Relaxed structures: Pt6Ni2Al

Films of Pt6Ni2Al were cut with (001) or (100) faces. Each has the bulk's composition, and bare surfaces. Indices refer to the conventional cell of the ordered crystal (C2/m). The in-plane lattice was held at the bulk's, and all atoms relaxed.

Pt6Ni2Al (C2/m), spin-polarized, relaxed in PBEsol:
{"group": "C2/m", "cell": {"a": 8.392, "b": 3.856, "c": 8.008, "beta": 105.85}, "sites": [["Al", "2a", 0, 0, 0], ["Ni", "4i", 0.1732, 0.5, 0.2266], ["Pt", "4i", 0.0028, 0, 0.3188], ["Pt", "4i", 0.1624, 0.5, 0.8972], ["Pt", "4i", 0.1654, 0.5, 0.5552]]}

The (001) surface of Pt6Ni2Al (C2/m), 7.7 Å film, spin-polarized, relaxed in r2SCAN:
9
Lattice="3.8889 0 0 -1.9444 4.222 0 0 0 19.8474" pbc="T T F"
Pt 0 4.114 6.693
Pt 0 1.591 7.434
Ni 1.944 3.173 8.036
Pt 1.944 0.739 9.215
Al 0 2.208 9.924
Pt 1.944 3.678 10.633
Ni 1.944 1.244 11.811
Pt 0 2.825 12.413
Pt 0 0.302 13.155

The (001) surface of Pt6Ni2Al (C2/m), 7.7 Å film, spin-polarized, relaxed in PBEsol:
9
Lattice="3.8561 0 0 -1.9281 4.1959 0 0 0 19.8474" pbc="T T F"
Pt 0 3.99 6.721
Pt 0 1.493 7.401
Ni 1.928 3.109 8.089
Pt 1.928 0.697 9.184
Al 0 2.194 9.924
Pt 1.928 3.691 10.663
Ni 1.928 1.28 11.758
Pt 0 2.896 12.447
Pt 0 0.399 13.126

The (100) surface of Pt6Ni2Al (C2/m), 8.1 Å film, spin-polarized, relaxed in r2SCAN:
18
Lattice="8.0606 0 0 0 3.8889 0 0 0 19.8286" pbc="T T F"
Ni 2.64 0 6.566
Pt 5.256 0 6.58
Pt 0.131 0 6.796
Pt 3.727 1.944 7.736
Al 1.192 1.944 7.924
Pt 6.625 1.944 7.917
Pt 5.128 0 9.199
Pt 2.417 0 9.263
Ni 7.787 0 9.313
Ni 3.746 1.944 10.516
Pt 1.056 1.944 10.566
Pt 6.406 1.944 10.629
Al 2.281 0 11.905
Pt 4.908 0 11.912
Pt 7.807 0 12.093
Pt 3.341 1.944 13.032
Pt 6.278 1.944 13.248
Ni 0.833 1.944 13.262

The (100) surface of Pt6Ni2Al (C2/m), 8.1 Å film, spin-polarized, relaxed in PBEsol:
18
Lattice="8.0082 0 0 0 3.8561 0 0 0 19.8286" pbc="T T F"
Ni 2.568 0 6.649
Pt 5.187 0 6.597
Pt 0.071 0 6.761
Pt 3.705 1.928 7.77
Al 1.154 1.928 7.935
Pt 6.555 1.928 7.889
Pt 2.379 0 9.244
Pt 5.081 0 9.237
Ni 7.714 0 9.315
Ni 3.744 1.928 10.514
Pt 1.071 1.928 10.584
Pt 6.378 1.928 10.592
Al 2.296 0 11.894
Pt 4.904 0 11.939
Pt 7.753 0 12.059
Pt 3.379 1.928 13.068
Ni 0.882 1.928 13.18
Pt 6.272 1.928 13.232
